Relaxed structures from a DFT study of B on Si's site in Si3N4 (P63/m)

They can include metastable forms and reference structures, such as a clean host or a free molecule. Learned potentials proposed many of the starting structures, and made any amorphous part.

A periodic cell (BN48Si35, charge +1, net moment 2 μB), relaxed in DD-RSH-CAM:
84
Lattice="3.8028 -6.5866 5.8122 -7.6055 0 5.8122 -3.8028 -6.5866 -5.8122" pbc="T T T"
N -2.8 -8.766 -2.18
N -6.164 -6.353 -2.202
N -2.42 -4.619 -2.165
N -4.815 -4.385 -0.771
Si -3.616 -9.266 -0.731
N -5.194 -8.556 -0.733
N -9.046 -6.791 -0.713
N -1.407 -6.807 -0.715
Si -6.205 -5.421 -0.743
Si -1.587 -5.07 -0.711
N -1.387 -1.98 -0.732
N -0.934 -10.984 -0.609
B -0.244 -10.551 0.726
N -0.014 -8.906 0.727
N -2.83 -8.749 0.727
Si -6.016 -8.098 0.723
Si -8.998 -7.761 0.73
Si -1.453 -7.749 0.727
N -6.186 -6.369 0.714
N -2.433 -4.627 0.726
Si -4.013 -3.907 0.704
N -3.806 -2.194 0.7
Si -2.216 -1.516 0.723
N -7.607 -8.775 0.752
Si -2.362 -11.99 2.145
N -0.936 -10.982 2.058
Si -5.372 -11.656 2.167
N -3.779 -10.979 2.182
Si -3.612 -9.266 2.183
N -5.196 -8.558 2.186
N -9.041 -6.796 2.178
N -1.404 -6.807 2.166
Si -6.21 -5.426 2.169
Si 1.397 -5.417 2.201
Si -9.183 -5.081 2.232
Si -1.591 -5.069 2.176
N -7.616 -4.393 2.165
N -4.82 -4.395 2.173
N 0.001 -4.4 2.176
Si -7.389 -2.677 2.179
Si 0.194 -2.681 2.178
N -1.387 -1.975 2.176
N 0.007 -8.769 3.534
N -6.212 -11.19 3.62
Si -0.2 -10.499 3.56
N -2.794 -8.762 3.631
Si -6.017 -8.093 3.635
Si 1.6 -8.082 3.635
Si -9.013 -7.752 3.643
Si -1.392 -7.743 3.626
N -6.19 -6.37 3.63
N -2.421 -4.624 3.63
Si -4.003 -3.905 3.636
N -6.599 -2.18 3.634
N -3.809 -2.181 3.638
Si -2.215 -1.501 3.624
Si -5.198 -1.157 3.628
Si -7.803 -10.504 3.699
N -7.611 -8.77 3.719
N 1.456 -6.357 3.655
Si -5.38 -11.664 5.036
N -3.811 -10.978 5.102
Si -3.587 -9.263 5.085
N -5.193 -8.579 5.092
N -1.408 -6.801 5.076
Si -6.213 -5.424 5.088
Si 1.439 -5.401 5.121
Si -1.574 -5.072 5.081
N -7.603 -4.4 5.087
N -4.811 -4.407 5.099
N 0.021 -4.394 5.086
Si -7.407 -2.681 5.087
N -6.311 -11.175 6.541
N -2.791 -8.762 6.537
Si -5.973 -8.09 6.543
Si -1.381 -7.74 6.534
N 1.416 -6.385 6.538
N -2.41 -4.614 6.536
N -6.599 -2.182 6.539
N -6.193 -6.385 6.55
Si -3.998 -3.912 6.56
N -5.189 -8.581 7.988
N -1.417 -6.796 7.99
N -4.804 -4.399 8.029

A periodic cell (BN48Si35, net moment 1 μB), relaxed in DD-RSH-CAM:
84
Lattice="3.8028 -6.5866 5.8122 -7.6055 0 5.8122 -3.8028 -6.5866 -5.8122" pbc="T T T"
N -2.794 -8.757 -2.182
N -6.165 -6.353 -2.202
N -2.423 -4.619 -2.182
N -4.818 -4.379 -0.772
Si -3.609 -9.26 -0.733
N -5.191 -8.551 -0.732
N -9.024 -6.788 -0.72
N -1.405 -6.803 -0.719
Si -6.22 -5.411 -0.747
Si -1.589 -5.066 -0.734
N -1.383 -1.969 -0.731
N -0.945 -10.974 -0.617
B -0.176 -10.607 0.727
N -0.014 -8.903 0.727
N -7.606 -8.774 0.749
N -2.831 -8.737 0.726
Si -6.017 -8.091 0.725
Si -8.996 -7.741 0.728
Si -1.444 -7.748 0.723
N -6.183 -6.364 0.713
N -2.43 -4.623 0.717
Si -4.014 -3.905 0.7
N -3.802 -2.189 0.702
Si -2.214 -1.506 0.722
Si -2.356 -11.977 2.148
N -0.947 -10.971 2.067
Si -5.375 -11.653 2.188
N -3.782 -10.974 2.18
Si -3.608 -9.262 2.184
N -5.193 -8.55 2.186
N -9.02 -6.792 2.18
N -1.405 -6.801 2.165
Si -6.228 -5.418 2.17
Si 1.399 -5.414 2.198
Si -9.235 -5.056 2.152
Si -1.59 -5.065 2.171
N -7.622 -4.392 2.168
N -4.821 -4.396 2.169
N 0.002 -4.392 2.176
Si -7.39 -2.683 2.179
Si 0.201 -2.672 2.177
N -1.383 -1.97 2.174
N 0.01 -8.763 3.538
N -6.215 -11.195 3.635
Si -0.199 -10.498 3.552
N -2.792 -8.757 3.632
Si -6.015 -8.087 3.639
Si 1.601 -8.075 3.633
Si -8.998 -7.74 3.632
Si -1.387 -7.743 3.624
N -6.188 -6.364 3.631
N -2.421 -4.624 3.629
Si -4.005 -3.905 3.632
N -6.59 -2.18 3.633
N -3.802 -2.184 3.634
Si -2.212 -1.496 3.623
Si -5.19 -1.149 3.637
Si -7.798 -10.503 3.711
N -7.605 -8.769 3.721
N 1.447 -6.35 3.655
Si -5.431 -11.639 5.115
N -3.817 -10.978 5.096
Si -3.59 -9.27 5.086
N -5.175 -8.546 5.088
N -1.408 -6.798 5.077
Si -6.215 -5.423 5.091
Si 1.447 -5.388 5.12
Si -1.573 -5.069 5.085
N -7.602 -4.393 5.088
N -4.808 -4.407 5.099
N 0.019 -4.388 5.085
Si -7.401 -2.674 5.085
N -6.303 -11.171 6.541
N -2.786 -8.761 6.538
Si -5.969 -8.103 6.543
Si -1.382 -7.738 6.537
N 1.414 -6.376 6.538
N -2.411 -4.615 6.542
N -6.594 -2.179 6.538
N -6.197 -6.386 6.551
Si -3.997 -3.907 6.564
N -5.171 -8.546 7.996
N -1.414 -6.795 7.992
N -4.804 -4.393 8.031

A periodic cell (BN48Si35, charge -1), relaxed in DD-RSH-CAM:
84
Lattice="3.8028 -6.5866 5.8122 -7.6055 0 5.8122 -3.8028 -6.5866 -5.8122" pbc="T T T"
N -2.792 -8.761 -2.183
N -6.167 -6.356 -2.2
N -2.427 -4.626 -2.178
N -4.821 -4.392 -0.762
Si -3.596 -9.258 -0.725
N -5.187 -8.553 -0.734
N -9.033 -6.786 -0.721
N -1.395 -6.818 -0.721
Si -6.227 -5.412 -0.743
Si -1.592 -5.092 -0.734
N -1.373 -1.972 -0.722
N -0.95 -10.964 -0.626
B -0.183 -10.497 0.726
N -0.015 -8.903 0.724
N -7.609 -8.777 0.724
N -2.815 -8.741 0.724
Si -6.017 -8.097 0.722
Si -1.349 -7.818 0.723
Si -8.998 -7.741 0.727
N -6.192 -6.369 0.715
N -2.431 -4.634 0.72
Si -4.011 -3.911 0.703
N -3.803 -2.193 0.727
Si -2.213 -1.508 0.725
Si -2.345 -11.973 2.147
N -0.951 -10.96 2.076
Si -9.248 -5.048 2.146
Si -5.371 -11.65 2.192
N -3.778 -10.975 2.182
Si -3.594 -9.258 2.175
N -5.183 -8.552 2.176
N -9.031 -6.786 2.171
N -1.394 -6.818 2.169
Si -6.236 -5.421 2.174
Si 1.394 -5.439 2.188
Si -1.589 -5.093 2.17
N -7.626 -4.394 2.17
N -4.822 -4.405 2.172
N 0 -4.403 2.177
Si -7.41 -2.679 2.178
Si 0.204 -2.686 2.181
N -1.379 -1.974 2.177
N -6.219 -11.194 3.633
Si -0.202 -10.489 3.561
N -7.607 -8.772 3.619
N -2.792 -8.758 3.635
N 0.01 -8.767 3.638
Si -6.02 -8.104 3.631
Si 1.597 -8.089 3.64
Si -8.989 -7.741 3.626
Si -1.379 -7.748 3.632
N -6.191 -6.374 3.628
N -2.421 -4.629 3.629
Si -4.006 -3.913 3.634
N -6.592 -2.186 3.634
N -3.804 -2.188 3.636
Si -2.211 -1.5 3.624
Si -5.194 -1.151 3.639
Si -7.807 -10.494 3.702
N 1.449 -6.359 3.655
Si -5.443 -11.629 5.121
N -3.821 -10.978 5.097
Si -3.605 -9.263 5.086
N -5.186 -8.555 5.082
N -1.415 -6.796 5.086
Si -6.221 -5.447 5.098
Si 1.459 -5.388 5.116
Si -1.569 -5.068 5.088
N -7.605 -4.404 5.089
N -4.811 -4.421 5.098
N 0.022 -4.389 5.085
Si -7.401 -2.688 5.086
N -6.311 -11.151 6.54
N -2.791 -8.764 6.54
Si -6.066 -8.174 6.542
Si -1.386 -7.743 6.54
N -6.212 -6.412 6.548
N 1.419 -6.378 6.539
N -2.408 -4.611 6.544
N -6.591 -2.19 6.539
Si -4.002 -3.913 6.561
N -5.184 -8.555 7.999
N -1.419 -6.795 7.995
N -4.81 -4.41 8.02
